Relaxed structures: Mg7Pd2Ag

Films of Mg7Pd2Ag with (11-20) faces were cut to different thicknesses. Each has the bulk's composition, and bare surfaces. The in-plane lattice was held at the bulk's, and all atoms relaxed.

Mg7Pd2Ag (P3m1), relaxed in PBEsol:
{"group": "P3m1", "cell": {"a": 4.602, "c": 10.884}, "sites": [["Ag", "1a", 0, 0, 0.4165], ["Mg", "1a", 0, 0, 0.1366], ["Mg", "1a", 0, 0, 0.6937], ["Mg", "1b", "1/3", "2/3", 0.0007], ["Mg", "1b", "1/3", "2/3", 0.2592], ["Mg", "1b", "1/3", "2/3", 0.5301], ["Mg", "1c", "2/3", "1/3", 0.3725], ["Mg", "1c", "2/3", "1/3", 0.8512], ["Pd", "1b", "1/3", "2/3", 0.766], ["Pd", "1c", "2/3", "1/3", 0.1169]]}

The (11-20) surface of Mg7Pd2Ag (P3m1), 4.6 Å film, relaxed in r2SCAN:
20
Lattice="10.9177 0 0 0 8.0037 0 0 0 15.2884" pbc="T T F"
Mg 6.989 1.137 6.161
Mg 9.381 7.139 6.157
Mg 10.915 4.055 6.515
Mg 3.488 6.383 6.512
Mg 1.418 1.459 6.563
Mg 5.107 3.876 6.65
Mg 8.05 3.997 6.564
Ag 6.497 6.415 6.688
Pd 2.533 3.918 6.943
Pd 9.561 1.641 7.021
Pd 9.561 5.643 8.267
Pd 2.533 7.92 8.345
Ag 6.497 2.413 8.6
Mg 5.107 7.877 8.638
Mg 1.418 5.461 8.725
Mg 8.05 7.999 8.725
Mg 10.915 0.053 8.773
Mg 3.488 2.381 8.776
Mg 9.381 3.137 9.131
Mg 6.989 5.138 9.127

The (11-20) surface of Mg7Pd2Ag (P3m1), 4.6 Å film, relaxed in PBEsol:
20
Lattice="10.8818 0 0 0 7.9714 0 0 0 15.2884" pbc="T T F"
Mg 9.377 7.117 6.148
Mg 6.945 1.108 6.154
Mg 10.876 4.058 6.509
Mg 3.483 6.365 6.511
Mg 1.407 1.462 6.565
Mg 5.09 3.848 6.639
Mg 8.023 3.973 6.571
Ag 6.495 6.373 6.703
Pd 2.524 3.908 6.937
Pd 9.51 1.645 7.019
Pd 9.51 5.631 8.269
Pd 2.524 7.894 8.351
Ag 6.495 2.388 8.585
Mg 5.09 7.833 8.65
Mg 1.407 5.448 8.723
Mg 8.023 7.959 8.717
Mg 10.876 0.072 8.78
Mg 3.483 2.379 8.778
Mg 9.377 3.131 9.14
Mg 6.945 5.094 9.134

The (11-20) surface of Mg7Pd2Ag (P3m1), 6.9 Å film, relaxed in r2SCAN (doubtful: the cell's symmetry or starting geometry may have kept it from a lower structure):
30
Lattice="10.9177 0 0 0 8.0037 0 0 0 17.5767" pbc="T T F"
Mg 8.052 3.961 6.149
Mg 6.953 1.178 6.238
Mg 9.246 6.835 6.394
Mg 5.131 3.869 6.534
Mg 10.899 4.083 6.533
Ag 6.402 6.45 6.505
Pd 9.607 1.528 6.683
Pd 2.553 3.977 6.705
Mg 1.485 1.48 6.752
Mg 3.505 6.48 6.803
Pd 2.562 0.008 8.788
Mg 5.186 0.008 8.788
Mg 10.868 0.017 8.788
Mg 8.1 0.15 8.788
Ag 6.381 2.535 8.788
Mg 3.434 2.639 8.788
Mg 9.271 2.91 8.788
Mg 7.054 5.233 8.788
Mg 1.569 5.334 8.788
Pd 9.732 5.535 8.788
Mg 1.485 1.48 10.825
Mg 3.505 6.48 10.774
Pd 9.607 1.528 10.894
Pd 2.553 3.977 10.872
Mg 5.131 3.869 11.043
Mg 10.899 4.083 11.044
Ag 6.402 6.45 11.072
Mg 9.246 6.835 11.183
Mg 6.953 1.178 11.339
Mg 8.052 3.961 11.427

The (11-20) surface of Mg7Pd2Ag (P3m1), 6.9 Å film, relaxed in PBEsol (doubtful: the cell's symmetry or starting geometry may have kept it from a lower structure):
30
Lattice="10.8818 0 0 0 7.9714 0 0 0 17.5767" pbc="T T F"
Mg 8.026 3.941 6.125
Mg 6.912 1.161 6.235
Mg 9.241 6.82 6.382
Mg 5.109 3.843 6.543
Ag 6.397 6.409 6.506
Mg 10.864 4.073 6.556
Mg 1.491 1.471 6.734
Pd 9.564 1.533 6.687
Pd 2.544 3.965 6.722
Mg 3.492 6.463 6.779
Pd 2.556 0.007 8.788
Mg 8.074 0.137 8.788
Mg 10.834 0.06 8.788
Ag 6.356 2.493 8.788
Mg 3.429 2.612 8.788
Mg 9.222 2.92 8.788
Mg 7.014 5.187 8.788
Mg 1.564 5.341 8.788
Pd 9.691 5.549 8.788
Mg 5.173 7.939 8.788
Mg 1.491 1.471 10.843
Mg 3.492 6.463 10.797
Pd 9.564 1.533 10.89
Pd 2.544 3.965 10.854
Mg 5.109 3.843 11.034
Mg 10.864 4.073 11.021
Ag 6.397 6.409 11.071
Mg 9.241 6.82 11.195
Mg 6.912 1.161 11.341
Mg 8.026 3.941 11.452

The (11-20) surface of Mg7Pd2Ag (P3m1), 9.2 Å film, relaxed in r2SCAN:
40
Lattice="10.9177 0 0 0 8.0037 0 0 0 19.8651" pbc="T T F"
Mg 7.147 1.159 5.765
Mg 9.139 6.929 5.835
Mg 8.115 3.99 6.487
Ag 6.452 6.356 6.475
Pd 9.639 1.679 6.737
Mg 4.82 3.844 6.912
Mg 2.043 1.761 7.009
Mg 0.25 4.147 6.976
Mg 2.898 6.183 7.019
Mg 4.991 0.218 7.784
Mg 0.084 7.783 7.919
Ag 6.616 2.409 8.341
Pd 2.567 3.951 8.279
Pd 9.423 5.65 8.288
Mg 8.073 0.032 8.357
Pd 2.562 7.99 8.832
Mg 6.82 5.217 9.003
Mg 9.341 2.862 9.094
Mg 1.035 5.719 9.69
Mg 4.03 2.157 9.788
Mg 4.03 6.159 10.077
Mg 1.035 1.718 10.175
Mg 9.341 6.864 10.771
Mg 6.82 1.215 10.862
Pd 2.562 3.989 11.033
Mg 8.073 4.034 11.508
Ag 6.616 6.411 11.524
Pd 9.423 1.648 11.577
Pd 2.567 7.953 11.586
Mg 0.084 3.781 11.946
Mg 4.991 4.22 12.081
Mg 2.898 2.181 12.846
Mg 0.25 0.145 12.889
Mg 2.043 5.763 12.856
Mg 4.82 7.846 12.953
Pd 9.639 5.681 13.128
Ag 6.452 2.354 13.39
Mg 8.115 7.992 13.378
Mg 9.139 2.927 14.031
Mg 7.147 5.161 14.1

The (11-20) surface of Mg7Pd2Ag (P3m1), 9.2 Å film, relaxed in PBEsol:
40
Lattice="10.8818 0 0 0 7.9714 0 0 0 19.8651" pbc="T T F"
Mg 7.06 1.141 5.751
Mg 9.164 6.93 5.825
Mg 8.088 3.981 6.483
Ag 6.497 6.321 6.476
Pd 9.513 1.675 6.725
Mg 4.813 3.906 6.937
Mg 2.187 1.749 6.99
Mg 0.246 4.04 7.003
Mg 2.765 6.164 6.996
Mg 4.973 0.146 7.794
Mg 0.08 7.838 7.937
Mg 8.03 0.019 8.334
Ag 6.575 2.381 8.329
Pd 2.565 3.94 8.309
Pd 9.419 5.645 8.271
Pd 2.553 7.954 8.842
Mg 6.828 5.182 9.017
Mg 9.281 2.852 9.108
Mg 1.031 5.735 9.69
Mg 4.03 2.114 9.803
Mg 4.03 6.1 10.062
Mg 1.031 1.749 10.175
Mg 6.828 1.196 10.848
Mg 9.281 6.838 10.757
Pd 2.553 3.968 11.023
Mg 8.03 4.005 11.531
Ag 6.575 6.367 11.536
Pd 9.419 1.659 11.594
Pd 2.565 7.926 11.556
Mg 0.08 3.853 11.928
Mg 4.973 4.132 12.071
Mg 0.246 0.054 12.862
Mg 2.765 2.178 12.869
Mg 2.187 5.735 12.875
Mg 4.813 7.892 12.928
Pd 9.513 5.661 13.141
Ag 6.497 2.335 13.389
Mg 8.088 7.967 13.382
Mg 9.164 2.945 14.04
Mg 7.06 5.127 14.114
